Ba4SbSe2Br (I4/mmm)

The starting structure is a calculated one from the Alexandria database (agm004850415).

How was it computed?
We optimised the atoms and lattice with plane-wave r2SCAN in our DFT code, keeping the symmetry. For comparison we relaxed it with the hybrid HSE06 (our DFT code) and PBEsol (our DFT code).

Computing times, on virtual CPUs of a shared AMD EPYC server
Method | k-points | One run
r2SCAN (our DFT code) | 7×7×7 | 1.8 min on 1 CPU
r2SCAN (VASP) | 7×7×7 | not given
PBEsol (our DFT code) | 7×7×7 | 61 s on 1 CPU
r2SCAN+rVV10 (VASP) | 7×7×7 | not given
HSE06 (our DFT code) | 7×7×7 | 44 s on 16 CPUs
HISS (our DFT code) | 3×3×3 | 39 s on 2 CPUs
One run is the wall time to compute the 8-atom cell from scratch, at fixed geometry with those k-points, plus any analysis of its bands, orbitals and charges, which differs between methods. Semilocal runs correct the energies, forces and stresses of HISS (our DFT code) for a coarse k-mesh, and a single run's time leaves them out.

Spin-orbit coupling is left out of the properties listed below, though the crystal holds Sb. The formation energy's elemental references include the Br2 molecule.

Where are the atoms?
The crystal is tetragonal (I4/mmm). Its primitive cell in extended XYZ format, in Å:
8
Lattice="-3.3959 3.3959 6.8219 3.3959 -3.3959 6.8219 3.3959 3.3959 -6.8219" pbc="T T T"
Se 0 3.396 3.411
Se 3.396 0 3.411
Br 0 0 6.822
Sb 0 0 0
Ba 0 3.396 0
Ba 3.396 0 0
Ba 0 0 3.344
Ba 0 0 10.3

What is known of its stability?
At 0 K, r2SCAN finds no imaginary vibration at the zone centre.

What does the calculation predict?
Band gap (eV): r2SCAN gives 0.86, HSE06 gives 1.17, PBEsol gives 0.40
Formation energy (eV/atom): r2SCAN gives −2.098, HSE06 gives −1.996, PBEsol gives −1.812
Volume per atom (Å³): r2SCAN gives 39.34, HSE06 gives 39.22, PBEsol gives 37.43
Bulk modulus (GPa): PBEsol gives 33
Harmonic-mean hole mass (m_e): r2SCAN gives 0.37, HSE06 gives 0.36, PBEsol gives 0.28
Shear modulus (GPa): PBEsol gives 19

In r2SCAN the gap is nearly direct; the valence edge is mainly Sb p; the conduction edge is mainly Ba d. HLE16 in the program VASP disagrees on the band gap, giving 1.66 eV.